Computed properties of CuZrF6 (I4/m)

The starting structure is Materials Project mp-2619703.

Structure relaxed by PBEsol in our DFT code. Also run on that structure: the hybrid HSE06 (our DFT code). Relaxed separately: the machine-learned potential SevenNet-l3i5.

Computing times, on virtual CPUs of a shared AMD EPYC server
Method | k-points | One run
PBEsol (our DFT code) | 8×8×9 | 2.3 min on 1 CPU
r2SCAN (GPAW) | 8×8×9 | not given
HLE17 (VASP) | 8×8×9 | not given
HSE06 (our DFT code) | 5×5×5 | 78 s on 4 CPUs
SevenNet-l3i5 | n/a | under 1 s on 1 CPU
PBEsol+DMFT (w2dynamics) | 8×8×8 | not given
One run is the wall time to compute the 8-atom cell from scratch, at fixed geometry with those k-points, plus any analysis of its bands, orbitals and charges, which differs between methods. DMFT's k-points and times are for primitive cells, which can have fewer atoms, and one run covers its bands and all the iterations of its loop.

Bulk CuZrF6 was computed with parallel spins. At its relaxed geometry under PBEsol, the lower of two antiparallel starts ends within 15 meV per magnetic atom, so the true order is left open. A review of the runs doubts the volume per atom from SevenNet-l3i5, as this method may have relaxed the cell to another structure than the given one.

The crystal is tetragonal (I4/m). Its primitive cell in JSON:
{"lattice_angstrom": [[3.9999, -4.0088, -0.0302], [3.9999, 4.0088, -0.0302], [-3.9697, 0.0, 4.0302]], "species": ["F", "F", "F", "F", "F", "F", "Cu", "Zr"], "fractional": [[0.75, 0.25, 0.0], [0.25, 0.75, 0.0], [0.2412, 0.2412, 0.9835], [0.7588, 0.7588, 0.0165], [0.2577, 0.2577, 0.4989], [0.7423, 0.7423, 0.5011], [0.0, 0.0, 0.0], [0.5, 0.5, 0.0]]}

Band gap (eV): PBEsol gives 0.00, HSE06 gives 3.73
Formation energy (eV/atom): PBEsol gives −2.854, SevenNet-l3i5 gives −2.886
Spin moment per atom (μB): PBEsol gives 0.12, HSE06 gives 0.12
Volume per atom (Å³): PBEsol gives 16.04, SevenNet-l3i5 gives 16.82
Highest TO phonon at Γ (cm⁻¹): PBEsol gives 649, SevenNet-l3i5 gives 646

It has no band gap in PBEsol. r2SCAN in our DFT code has no result, as its relaxation didn't settle in 14 steps. TASK in the program GPAW has no result, as it didn't converge within the allowed steps. Dynamical mean-field theory (PBEsol+DMFT in w2dynamics; U = 9.4 eV and J = 0.98 eV on Cu d; a static U of 12 eV on F p) describes the paramagnet at 600 K. Such results depend on U and J, and a gap is typically 0.6 eV off. The paramagnet is an insulator, whose states are 73% Cu d just below the gap and 13% just above. It has a gap of about 6.5 eV and unscreened d moments of up to 1.0 μB.

At 0 K, PBEsol finds a vibration that is very soft or unstable.